Trigonal PtHfTe2Se2 from first principles

PtHfTe2Se2 was derived from PtPdTe2Se2 (P3m1; itself made from PdTeSe by substitution) by replacing Pd by Hf.

VASP relaxed the cell in PBE+D3(BJ), with PBE PAW potentials (Se, Te, Hf_pv, Pt), a 500 eV cutoff, Gaussian smearing of 0.1 eV. That geometry also served for r2SCAN (VASP).

Computing times, on virtual CPUs of a shared server
Method | k-points | One run
PBE+D3(BJ) (VASP) | 10×10×2 | 5.5 min on 4 CPUs
r2SCAN (VASP) | 10×10×2 | 29 min on 4 CPUs
HSE06 (VASP) | 6×6×1 | 14 min on 12 CPUs
One run is the wall time to compute the 12-atom cell from scratch, at fixed geometry with those k-points, plus any analysis of its bands, orbitals and charges, which differs between methods.

The density of states is a broadened average over interpolated bands, and can be 20% or more from the value at the Fermi level itself.

The crystal is trigonal (P3m1). Its primitive cell in extended XYZ format, in Å:
12
Lattice="1.9281 0 3.3395 -3.8561 0 0 0 -22.7614 0" pbc="T T T"
Se -1.928 -21.49 1.113
Se -1.928 -15.184 1.113
Se -1.928 -9.691 1.113
Se -1.928 -4.678 1.113
Hf 0 -0.207 2.226
Hf 0 -16.691 2.226
Te 0 -18.515 0
Te 0 -12.395 0
Te 0 -7.364 0
Te 0 -2.048 0
Pt 0 -10.964 2.226
Pt 0 -5.961 2.226

Property | PBE+D3(BJ) | r2SCAN
Formation energy (eV/atom) | −0.709 | n/a
Volume per atom (Å³) | 24.43 | n/a
Density of states within 0.4 eV of E_F (states/eV per atom) | 0.27 | 0.22

It has no band gap in PBE+D3(BJ), and the states at the Fermi level are mainly Hf d, Te p and Se p.